Relaxed structures: AgCuGa

One point defect at a time was put into AgCuGa: Ag-on-Cu antisite; B interstitial. The perfect cell has 36 atoms. Its lattice was held, and the atoms relaxed.

AgCuGa (P-6m2), relaxed in r2SCAN+D3(BJ):
{"group": "P-6m2", "cell": {"a": 4.255, "c": 2.771}, "sites": [["Ag", "1d", "1/3", "2/3", 0.5], ["Cu", "1a", 0, 0, 0], ["Ga", "1e", "2/3", "1/3", 0]]}

A neutral Ag-on-Cu antisite in AgCuGa (P-6m2), 36-atom cell, relaxed in r2SCAN:
{"group": "P-6m2", "cell": {"a": 8.569, "c": 8.394}, "sites": [["Ag", "1a", 0, 0, 0], ["Ag", "1f", "2/3", "1/3", 0.5], ["Ag", "2i", "2/3", "1/3", 0.1686], ["Ag", "3k", 0.1669, 0.3337, 0.5], ["Ag", "6n", 0.17, 0.34, 0.1682], ["Cu", "2g", 0, 0, 0.3414], ["Cu", "3j", 0.0031, 0.5016, 0], ["Cu", "6n", 0.5006, 0.0013, 0.3342], ["Ga", "1c", "1/3", "2/3", 0], ["Ga", "2h", "1/3", "2/3", 0.3352], ["Ga", "3j", 0.3466, 0.1733, 0], ["Ga", "6n", 0.332, 0.166, 0.3323]]}

A neutral Ag-on-Cu antisite in AgCuGa (P-6m2), 36-atom cell, relaxed in PBEsol:
{"group": "P-6m2", "cell": {"a": 8.513, "c": 8.325}, "sites": [["Ag", "1a", 0, 0, 0], ["Ag", "1f", "2/3", "1/3", 0.5], ["Ag", "2i", "2/3", "1/3", 0.1684], ["Ag", "3k", 0.1668, 0.3336, 0.5], ["Ag", "6n", 0.1699, 0.3397, 0.1682], ["Cu", "2g", 0, 0, 0.3403], ["Cu", "3j", 0.0031, 0.5015, 0], ["Cu", "6n", 0.5006, 0.0011, 0.3342], ["Ga", "1c", "1/3", "2/3", 0], ["Ga", "2h", "1/3", "2/3", 0.335], ["Ga", "3j", 0.3457, 0.1729, 0], ["Ga", "6n", 0.3322, 0.1661, 0.3325]]}

A neutral Ag-on-Cu antisite in AgCuGa (P-6m2), 36-atom cell, relaxed in r2SCAN+D3(BJ):
{"group": "P-6m2", "cell": {"a": 8.51, "c": 8.314}, "sites": [["Ag", "1a", 0, 0, 0], ["Ag", "1f", "2/3", "1/3", 0.5], ["Ag", "2i", "2/3", "1/3", 0.1685], ["Ag", "3k", 0.1668, 0.3337, 0.5], ["Ag", "6n", 0.1699, 0.3398, 0.1682], ["Cu", "2g", 0, 0, 0.3409], ["Cu", "3j", 0.0031, 0.5015, 0], ["Cu", "6n", 0.5006, 0.0013, 0.3341], ["Ga", "1c", "1/3", "2/3", 0], ["Ga", "2h", "1/3", "2/3", 0.3351], ["Ga", "3j", 0.3463, 0.1732, 0], ["Ga", "6n", 0.3321, 0.166, 0.3324]]}

A neutral B interstitial in AgCuGa (P-6m2), 36-atom cell, relaxed in r2SCAN:
{"group": "Amm2", "cell": {"a": 8.394, "b": 8.569, "c": 14.843}, "sites": [["Ag", "2b", 0.5, 0, 0.3365], ["Ag", "2b", 0.5, 0, 0.8346], ["Ag", "4c", 0.1661, 0, 0.8313], ["Ag", "4c", 0.1664, 0, 0.3297], ["Ag", "4e", 0.5, 0.224, 0.5797], ["Ag", "8f", 0.1654, 0.2477, 0.5856], ["B", "2b", 0.5, 0, 0.0675], ["Cu", "2a", 0, 0, 0.4987], ["Cu", "2a", 0, 0, 0.9988], ["Cu", "4c", 0.301, 0, 0.9959], ["Cu", "4c", 0.3138, 0, 0.4979], ["Cu", "4d", 0, 0.2481, 0.2504], ["Cu", "8f", 0.3374, 0.2459, 0.7503], ["Ga", "2a", 0, 0, 0.1636], ["Ga", "2a", 0, 0, 0.6673], ["Ga", "4c", 0.3291, 0, 0.6665], ["Ga", "4c", 0.3294, 0, 0.1709], ["Ga", "4d", 0, 0.2497, 0.9169], ["Ga", "8f", 0.3315, 0.2479, 0.4159]]}

A neutral B interstitial in AgCuGa (P-6m2), 36-atom cell, relaxed in PBEsol:
{"group": "Amm2", "cell": {"a": 8.325, "b": 8.513, "c": 14.746}, "sites": [["Ag", "2b", 0.5, 0, 0.1636], ["Ag", "2b", 0.5, 0, 0.6642], ["Ag", "4c", 0.166, 0, 0.1695], ["Ag", "4c", 0.1665, 0, 0.6698], ["Ag", "4e", 0.5, 0.228, 0.4187], ["Ag", "8f", 0.1654, 0.2467, 0.4147], ["B", "2b", 0.5, 0, 0.9351], ["Cu", "2a", 0, 0, 0.0012], ["Cu", "2a", 0, 0, 0.5016], ["Cu", "4c", 0.2974, 0, 0.0043], ["Cu", "4c", 0.3195, 0, 0.5018], ["Cu", "4d", 0, 0.2479, 0.7499], ["Cu", "8f", 0.3371, 0.2462, 0.2495], ["Ga", "2a", 0, 0, 0.3332], ["Ga", "2a", 0, 0, 0.8364], ["Ga", "4c", 0.3293, 0, 0.8293], ["Ga", "4c", 0.3306, 0, 0.3333], ["Ga", "4d", 0, 0.2493, 0.0833], ["Ga", "8f", 0.3326, 0.248, 0.5837]]}

A neutral B interstitial in AgCuGa (P-6m2), 36-atom cell, relaxed in r2SCAN+D3(BJ):
{"group": "Amm2", "cell": {"a": 8.314, "b": 8.51, "c": 14.74}, "sites": [["Ag", "2b", 0.5, 0, 0.336], ["Ag", "2b", 0.5, 0, 0.8355], ["Ag", "4c", 0.1661, 0, 0.831], ["Ag", "4c", 0.1665, 0, 0.33], ["Ag", "4e", 0.5, 0.2249, 0.5803], ["Ag", "8f", 0.1656, 0.2475, 0.5854], ["B", "2b", 0.5, 0, 0.0673], ["Cu", "2a", 0, 0, 0.4985], ["Cu", "2a", 0, 0, 0.9987], ["Cu", "4c", 0.2999, 0, 0.9957], ["Cu", "4c", 0.316, 0, 0.498], ["Cu", "4d", 0, 0.2481, 0.2502], ["Cu", "8f", 0.3369, 0.2461, 0.7504], ["Ga", "2a", 0, 0, 0.1635], ["Ga", "2a", 0, 0, 0.6669], ["Ga", "4c", 0.3286, 0, 0.1708], ["Ga", "4c", 0.3294, 0, 0.6667], ["Ga", "4d", 0, 0.2495, 0.9168], ["Ga", "8f", 0.3318, 0.2479, 0.4161]]}
